Relaxed structures: SrS

In SrS, every S atom was replaced by O or Se. Each began in the structure of SrS, and the atoms and the lattice relaxed within its symmetry.

SrS (Fm-3m), relaxed in rSCAN (GPAW):
{"group": "Fm-3m", "cell": {"a": 6.036}, "sites": [["S", "4b", 0, 0, 0.5], ["Sr", "4a", 0, 0, 0]]}

SrSe (Fm-3m), relaxed in PBE+D3(BJ) (CP2K):
{"group": "Fm-3m", "cell": {"a": 6.228}, "sites": [["Se", "4b", 0, 0, 0.5], ["Sr", "4a", 0, 0, 0]]}

SrSe (Fm-3m), held on the lattice of SrS, relaxed in r2SCAN (VASP):
{"group": "Fm-3m", "cell": {"a": 6.048}, "sites": [["Se", "4b", 0, 0, 0.5], ["Sr", "4a", 0, 0, 0]]}

SrSe (Fm-3m), held on the lattice of SrS, relaxed in PBE (Quantum ESPRESSO):
{"group": "Fm-3m", "cell": {"a": 6.056}, "sites": [["Se", "4b", 0, 0, 0.5], ["Sr", "4a", 0, 0, 0]]}

SrSe (Fm-3m), held on the lattice of SrS, relaxed in PBE+D3(BJ) (CP2K):
{"group": "Fm-3m", "cell": {"a": 5.998}, "sites": [["Se", "4b", 0, 0, 0.5], ["Sr", "4a", 0, 0, 0]]}
